Relaxed structures: Sn2SSeTe2

The S and Se atoms of Sn2SSeTe2 were arranged in different patterns on the sites that they share. All patterns used one cell of 24 atoms with 8 of these sites, and the atoms and the lattice relaxed.

Sn2SSeTe2 (C2), C2 order with 100% unlike pairs, relaxed in PBEsol (VASP):
{"group": "C2", "cell": {"a": 12.879, "b": 6.273, "c": 4.871, "beta": 109.28}, "sites": [["S", "2a", 0, 0.1537, 0], ["Se", "2b", 0, 0.6595, 0.5], ["Sn", "4c", 0.1301, 0.9078, 0.9019], ["Te", "4c", 0.1998, 0.5606, 0.2962]]}

Sn2SSeTe2 (C2), C2 order with 50% unlike pairs, relaxed in PBEsol (VASP):
{"group": "C2", "cell": {"a": 9.46, "b": 12.609, "c": 12.952, "beta": 109.23}, "sites": [["S", "2a", 0, 0.4097, 0], ["S", "2b", 0, 0.6641, 0.5], ["S", "4c", 0.2449, 0.4243, 0.5012], ["Se", "2a", 0, 0.9209, 0], ["Se", "2b", 0, 0.1685, 0.5], ["Se", "4c", 0.2492, 0.6612, 0.0021], ["Sn", "4c", 0.1951, 0.2962, 0.1286], ["Sn", "4c", 0.1958, 0.5506, 0.6276], ["Sn", "4c", 0.2014, 0.7974, 0.1345], ["Sn", "4c", 0.2082, 0.0466, 0.6305], ["Te", "4c", 0.0979, 0.7252, 0.3032], ["Te", "4c", 0.0983, 0.4728, 0.7977], ["Te", "4c", 0.1019, 0.2233, 0.3029], ["Te", "4c", 0.105, 0.9707, 0.7992]]}
